Tetragonal Sr4CuAuBi2 from first principles

This crystal was modelled from Sr2AuBi (Fm-3m) by making a 2 + 2 superlattice of Au and Cu (001) planes.

VASP relaxed the cell in HSE06, with PBE PAW potentials (Cu, Sr_sv, Au, Bi_d), a 500 eV cutoff, Gaussian smearing of 0.02 eV, 25% exact exchange screened at 0.2 1/Å, and energies, forces and stresses corrected to twice the k-points along each axis by r2SCAN's change. A copy was also relaxed with r2SCAN (VASP) and the machine-learned potential PET-MAD-S 1.6+D3(BJ).

Computing times, on virtual CPUs of a shared AMD EPYC server
Method | k-points | One run
HSE06 (VASP) | 3×3×1 | 8.9 min on 16 CPUs
r2SCAN (VASP) | 4×4×2 | 4 min on 16 CPUs
r2SCANh (VASP) | 3×3×1 | 5.5 min on 16 CPUs
PET-MAD-S 1.6+D3(BJ) | n/a | under 1 s on 1 CPU
One run is the wall time to compute the 16-atom cell from scratch, at fixed geometry with those k-points, plus any analysis of its bands, orbitals and charges, which differs between methods. Semilocal runs correct the energies, forces and stresses of HSE06 (VASP) for a coarse k-mesh, and a single run's time leaves them out.

Spin-orbit coupling is left out of the properties listed below, though the crystal holds Bi. The HSE06 k-mesh is coarse, which can put its gap about 0.05 eV off.

The crystal is tetragonal (P4/nmm). Its primitive cell in POSCAR format:
Sr4CuAuBi2
1.0
0 -5.6399 0
-5.6399 0 0
0 0 -15.9797
Sr Cu Au Bi
8 2 2 4
Direct
0 0.5 0.875
0 0.5 0.375
0.5 0 0.1251
0.5 0 0.6249
0.5 0 0.875
0.5 0 0.375
0 0.5 0.1251
0 0.5 0.6249
0 0 0.9998
0.5 0.5 0.7502
0 0 0.5002
0.5 0.5 0.2498
0.5 0.5 0.9993
0.5 0.5 0.5007
0 0 0.2493
0 0 0.7507

Property | HSE06 | r2SCAN | PET-MAD-S 1.6+D3(BJ)
Band gap (eV) | 0.43 | 0.42 | n/a
Formation energy (eV/atom) | −0.737 | −0.770 | −0.759
Volume per atom (Å³) | 31.77 | 31.44 | 30.81
Bulk modulus (GPa) | n/a | n/a | 34

The hybrid r2SCANh in the program VASP disagrees on the band gap, giving 0.73 eV. Local-orbital PBEsol+D3(BJ) in the program SIESTA disagrees on the band gap, giving 0.14 eV.

At 0 K, PET-MAD-S 1.6+D3(BJ) finds no imaginary vibration in a supercell of 64 atoms.